Hf4AuAsO2 (P-6m2)

This crystal was built from Ti4AuAsN2 (P-6m2) by replacing N by O, then replacing Ti by Hf.

Method
Structure relaxed by r2SCAN in the program VASP. Also run on that structure: RPA@r2SCAN (VASP). Relaxed separately: the machine-learned potential MACE-MPA-0.

Computing times, on virtual CPUs of a shared Intel Xeon server
Method | k-points | One run
r2SCAN (VASP) | 13×13×3 | not given
r2SCAN (GPAW) | 13×13×3 | 4.4 min on 8 CPUs
LAK (VASP) | 13×13×3 | not given
TASK (VASP) | 13×13×3 | not given
RPA@r2SCAN (VASP) | n/a | not given
MACE-MPA-0 | n/a | under 1 s on 1 CPU
One run is the wall time to compute the 8-atom cell from scratch, at fixed geometry with those k-points, plus any analysis of its bands, orbitals and charges, which differs between methods. The RPA's time for a cell covers about twenty starts of its program, on the primitive cell and several k-meshes, which count as one run.

A machine-learned potential finds that this structure, once disturbed, distorts and gains at least 14 meV per atom. The RPA's numerical error is about 5 meV per atom in a crystal with a clear gap and 15 in one without, or at times three times that, so it doesn't resolve smaller differences. The density of states is a broadened average over interpolated bands, and can be 20% or more from the value at the Fermi level itself.

Properties
Formation energy (eV/atom): r2SCAN gives −1.538, RPA@r2SCAN gives −1.418
Volume per atom (Å³): r2SCAN gives 15.61, MACE-MPA-0 gives 15.85
Bulk modulus (GPa): MACE-MPA-0 gives 140
Density of states at E_F (states/eV per atom): r2SCAN gives 0.47

It has no band gap in r2SCAN, and the states at the Fermi level are mainly Hf d.

Stability
At 0 K, MACE-MPA-0 finds it unstable, with imaginary vibration in a supercell of 32 atoms (down to 163i cm⁻¹).

Structure
{"space_group": "P-6m2 (No. 187)", "abc_angstrom": [3.388, 3.388, 12.563], "angles": [90, 90, 120], "sites": [["O", "2h", 0.3333, 0.6667, 0.2536], ["Hf", "2i", 0.6667, 0.3333, 0.3545], ["Hf", "2g", 0, 0, 0.1649], ["As", "1b", 0, 0, 0.5], ["Au", "1e", 0.6667, 0.3333, 0]]}